Relaxed structures: Si2GeO6

Biaxial strain was applied to Si2GeO6 in the (001) plane. Positive strain is tensile. Indices refer to the conventional cell of the ordered crystal (C2). On the hexagonal axes of the simpler crystal in which Si and Ge aren't told apart, (001) is of the type {0001}. The atoms and the rest of the lattice relaxed, so that the only stress is the imposed one.

Si2GeO6 (C2), -1.5% biaxial strain in the (001) plane, relaxed in PBE (Quantum ESPRESSO):
{"group": "C2", "cell": {"a": 8.671, "b": 4.923, "c": 5.605, "beta": 90.54}, "sites": [["Ge", "2b", 0, 0.4664, 0.5], ["O", "4c", 0.0639, 0.6699, 0.2633], ["O", "4c", 0.1455, 0.2553, 0.6152], ["O", "4c", 0.2117, 0.0736, 0.0556], ["Si", "4c", 0.2309, 0.768, 0.1626]]}

Si2GeO6 (C2), +3% biaxial strain in the (001) plane, relaxed in PBE (Quantum ESPRESSO):
{"group": "C2", "cell": {"a": 9.067, "b": 5.148, "c": 5.508, "beta": 90.86}, "sites": [["Ge", "2b", 0, 0.479, 0.5], ["O", "4c", 0.0766, 0.6807, 0.2776], ["O", "4c", 0.1365, 0.2737, 0.6232], ["O", "4c", 0.2155, 0.0449, 0.0364], ["Si", "4c", 0.2358, 0.7613, 0.1639]]}

Si2GeO6 (C2), +3% biaxial strain in the (001) plane, other dimensions held, relaxed in PBE (Quantum ESPRESSO):
{"group": "C2", "cell": {"a": 9.067, "b": 5.148, "c": 5.572, "beta": 90.67}, "sites": [["Ge", "2b", 0, 0.4807, 0.5], ["O", "4c", 0.0787, 0.6817, 0.2813], ["O", "4c", 0.1343, 0.2756, 0.628], ["O", "4c", 0.2157, 0.0418, 0.0335], ["Si", "4c", 0.2371, 0.7605, 0.1636]]}
